Relaxed structures: HfTiCl8

One point defect at a time was put into HfTiCl8: Cl vacancy (site 3 of 4); Cl vacancy (site 4 of 4). The perfect cell has 30 atoms. Its lattice was held, and the atoms relaxed.

A neutral Cl vacancy (site 3 of 4) in HfTiCl8 (P2), 30-atom cell, spin-polarized, relaxed in PBE+D3(BJ) (GPAW):
29
Lattice="6.0504 7.2778 0.0134 1.9496 -7.2778 -5.8841 -4.1008 7.2778 -5.8974" pbc="T T T"
Cl 1.959 6.288 -10.265
Cl 1.901 2.812 -10.211
Cl -0.791 0.824 -9.891
Ti -0.229 2.773 -9.063
Hf 2.953 4.731 -8.851
Cl 0.893 -2.875 -7.5
Cl 4.05 2.753 -7.495
Cl -2.082 2.903 -7.518
Cl 0.975 4.083 -7.398
Cl -2.189 6.36 -7.351
Cl 0.798 8.377 -7.392
Cl 3.741 -0.901 -7.32
Cl 3.728 6.211 -7.225
Cl 0.128 6.277 -4.561
Cl 2.894 -2.819 -4.465
Cl 0.066 -0.944 -4.492
Cl 3.101 1.062 -4.354
Cl 3.153 8.316 -4.371
Cl -0.082 2.798 -4.277
Cl 5.931 2.836 -4.261
Cl 3.009 4.408 -4.287
Cl 3.024 11.681 -4.293
Hf 0.972 4.821 -2.96
Hf 0.921 -2.434 -2.909
Ti 3.994 2.467 -2.936
Ti 4.042 9.686 -2.921
Cl 2.049 2.844 -1.599
Cl 4.952 4.472 -1.575
Cl 4.934 8.305 -1.483

A neutral Cl vacancy (site 4 of 4) in HfTiCl8 (P2), 30-atom cell, spin-polarized, relaxed in PBE+D3(BJ) (GPAW):
29
Lattice="6.0504 7.2778 0.0134 1.9496 -7.2778 -5.8841 -4.1008 7.2778 -5.8974" pbc="T T T"
Cl 2.051 6.131 -10.36
Cl -0.882 1.057 -10.338
Ti -0.332 2.403 -8.689
Hf 3.122 4.991 -8.642
Cl 3.918 2.845 -7.565
Cl 0.989 4.358 -7.628
Cl 0.893 -2.892 -7.487
Cl 0.924 1.091 -7.44
Cl -2.206 2.797 -7.392
Cl 0.758 8.34 -7.371
Cl 3.814 -1 -7.308
Cl -2.233 6.29 -7.314
Cl 3.913 6.562 -7.19
Cl 0.091 -0.963 -4.492
Cl 0.091 6.266 -4.521
Cl 3.149 1.018 -4.388
Cl 3.039 8.36 -4.364
Cl 3.009 -2.933 -4.253
Cl -0.106 2.773 -4.306
Cl 5.961 2.789 -4.264
Cl 2.992 4.37 -4.329
Cl 2.991 11.712 -4.284
Hf 0.955 -2.472 -2.954
Ti 3.995 2.434 -2.951
Hf 0.975 4.784 -2.964
Ti 4.03 9.72 -2.949
Cl 2.029 2.785 -1.637
Cl 4.957 4.417 -1.616
Cl 4.829 8.315 -1.48
